Crystal record: RbHgBr3 (C2/m)

The starting structure is a calculated one from the Alexandria database (agm003705113).

Method
Structure relaxed by HSE06 in the program VASP. Relaxed separately: r2SCAN (VASP) and the machine-learned potential PET-OMat-S.

Computing times, on virtual CPUs of a shared Intel Xeon server
Method | k-points | One run
HSE06 (VASP) | 2×2×3 | 6.9 min on 4 CPUs
r2SCAN (VASP) | 3×3×5 | 6.4 min on 1 CPU
OFR2 (VASP) | 3×3×5 | 48 min on 1 CPU
N12-SX (VASP) | 2×2×3 | 5 min on 4 CPUs
PET-OMat-S | n/a | under 1 s on 1 CPU
One run is the wall time to compute the 10-atom cell from scratch, at fixed geometry with those k-points, plus any analysis of its bands, orbitals and charges, which differs between methods. Semilocal runs correct the energies, forces and stresses of HSE06 (VASP) for a coarse k-mesh, and a single run's time leaves them out.

Spin-orbit coupling is left out of the properties listed below, though the crystal holds Hg. The formation energy's elemental references include the Br2 molecule. The HSE06 k-mesh is coarse, which can put its gap about 0.05 eV off.

Structure
The crystal is monoclinic (C2/m). Its primitive cell in extended XYZ format, in Å:
10
Lattice="7.0934 -5.2665 0.0111 7.0934 5.2665 0.0111 -0.0265 0 5.254" pbc="T T T"
Br 5.654 0 1.29
Br 8.507 0 3.986
Br 8.991 -3.132 1.307
Br 5.169 3.132 3.97
Br 5.169 -3.132 3.97
Br 8.991 3.132 1.307
Rb 3.196 0 3.974
Rb 10.964 0 1.302
Hg 7.093 -1.99 0.011
Hg 7.093 1.99 0.011

Rb has 8 Br at 3.54 to 3.70 Å; Hg has 4 Br at 2.57 to 2.77 Å.

Stability
At 0 K, PBEsol in the program VASP finds no imaginary vibration at the zone centre.

Properties
Property | Method and value
Band gap (eV) | HSE06 gives 3.46, r2SCAN gives 2.64
Formation energy (eV/atom) | HSE06 gives −1.168, r2SCAN gives −1.250, PET-OMat-S gives −1.128
Volume per atom (Å³) | HSE06 gives 39.26, r2SCAN gives 37.20, PET-OMat-S gives 40.60
Bulk modulus (GPa) | PET-OMat-S gives 7
Harmonic-mean electron mass (m_e) | r2SCAN gives 0.444
Harmonic-mean hole mass (m_e) | r2SCAN gives 1.11

In HSE06 the gap is direct; the valence edge is mainly Br p; the conduction edge is mainly Hg s and Br p.